Relaxed structures: In2Al5As7

In In2Al5As7, every As atom was replaced by P or Sb. Each began in the structure of In2Al5As7, and the atoms and the lattice relaxed within its symmetry.

In2Al5P7 (I-4m2), held on the lattice of In2Al5As7, relaxed in PBEsol (VASP):
{"group": "I-4m2", "cell": {"a": 4.099, "c": 40.516}, "sites": [["Al", "2b", 0, 0, 0.5], ["Al", "4e", 0, 0, 0.2157], ["Al", "4e", 0, 0, 0.3528], ["In", "4e", 0, 0, 0.0736], ["P", "2c", 0, 0.5, 0.25], ["P", "4f", 0, 0.5, 0.1134], ["P", "4f", 0, 0.5, 0.5338], ["P", "4f", 0, 0.5, 0.6815]]}
